Monoclinic Re3Mn3Sn2 from first principles

Re3Mn3Sn2 was modelled from Mo3Mn3Sn2 (Pm; itself made from Mn3Sn by substitution) by replacing Mo by Re.

The geometry is from LDA (VASP, 500 eV cutoff) under symmetry constraints. Single-point runs followed with r2SCAN (VASP).

Computing times, on virtual CPUs of a shared server
Method | k-points | One run
LDA (VASP) | 7×9×8 | 3.7 min on 16 CPUs
r2SCAN (VASP) | 7×9×8 | 6 min on 16 CPUs
One run is the wall time to compute the 8-atom cell from scratch, at fixed geometry with those k-points, plus any analysis of its bands, orbitals and charges, which differs between methods.

An atom moved by 0.8 Å as the cell relaxed, so its bonds may not be those that it was built with. The density of states is a broadened average over interpolated bands, and can be 20% or more from the value at the Fermi level itself. The formation energy's elemental references include antiferromagnetic fcc Mn. The spins were started parallel, and another order may lie lower. The k-mesh alone can make changes of about 3% in the density of states, so its trend here is hardly resolved.

{"space_group": "Pm (No. 6)", "abc_angstrom": [5.258, 4.146, 5.385], "angles": [90, 104.92, 90], "sites": [["Mn", "1a", 0.71, 0, 0.6433], ["Mn", "1b", 0.2772, 0.5, 0.3589], ["Mn", "1b", 0.5845, 0.5, 0.8556], ["Re", "1a", 0.9291, 0, 0.1111], ["Re", "1a", 0.4299, 0, 0.1349], ["Re", "1b", 0.0764, 0.5, 0.8952], ["Sn", "1b", 0.7687, 0.5, 0.3787], ["Sn", "1a", 0.2242, 0, 0.6223]]}

Property | Method and value
Formation energy (eV/atom) | LDA gives 0.265
Spin moment per atom (μB) | LDA gives 0.40, r2SCAN gives 1.00
Volume per atom (Å³) | LDA gives 14.18
Density of states at E_F (states/eV per atom) | LDA gives 0.82, r2SCAN gives 0.63

It has no band gap in LDA, and the states at the Fermi level are mainly Mn d and Re d. PBE in the program GPAW has no result, as it didn't converge within the allowed steps. The machine-learned potential MACE-MPA-0 has no result, as it relaxes the crystal to another structure.

In LDA it is unstable against its elements.